Computed properties of TaTi2RuO8 (Pmmm)

TaTi2RuO8 was modelled from TaNb3O8 (Pmmm; itself made from NbO2 by substitution) by replacing 66.7% of the Nb by Ti in an ordered pattern, then replacing Nb by Ru.

Method
We optimised the atoms and lattice with plane-wave r2SCAN in VASP, keeping the symmetry. For comparison we relaxed it with PBEsol (VASP) and the machine-learned potential PET-OMat-S.

Computing times, on virtual CPUs of a shared Intel Xeon server
Method | k-points | One run
r2SCAN (VASP) | 10×5×5 | 3.1 min on 12 CPUs
PBEsol (VASP) | 10×5×5 | 3.1 min on 4 CPUs
SCAN (VASP) | 10×5×5 | 29 min on 4 CPUs
PET-OMat-S | n/a | under 1 s on 1 CPU
One run is the wall time to compute the 12-atom cell from scratch, at fixed geometry with those k-points, plus any analysis of its bands, orbitals and charges, which differs between methods.

r2SCAN often misses the gap of magnetic compounds like this one. The density of states is a broadened average over interpolated bands, and can be 20% or more from the value at the Fermi level itself. The spins were started parallel, and another order may lie lower.

Structure
data_TaTi2RuO8
_symmetry_space_group_name_H-M 'Pmmm'
_symmetry_Int_Tables_number 47
_cell_length_a 3.014
_cell_length_b 6.557
_cell_length_c 6.623
_cell_angle_alpha 90
_cell_angle_beta 90
_cell_angle_gamma 90
loop_
_atom_site_label
_atom_site_fract_x
_atom_site_fract_y
_atom_site_fract_z
O1 0 0 0.3049
O2 0.5 0.3008 0.5
O3 0 0.5 0.2073
O4 0.5 0.1893 0
Ti1 0 0 0
Ru1 0.5 0.5 0
Ti2 0 0.5 0.5
Ta1 0.5 0 0.5

Properties
Property | r2SCAN | PBEsol | PET-OMat-S
Formation energy (eV/atom) | −2.735 | −2.543 | n/a
Spin moment per atom (μB) | 0.09 | 0.09 | n/a
Volume per atom (Å³) | 10.91 | 10.77 | 11.15
Bulk modulus (GPa) | n/a | n/a | 215
Density of states within 0.4 eV of E_F (states/eV per atom) | 0.30 | 0.41 | n/a

It has no band gap in r2SCAN, and the states at the Fermi level are mainly Ru d and Ti d.

Stability
At 0 K, PET-OMat-S finds it unstable, with imaginary vibration at the zone centre (down to 179i cm⁻¹).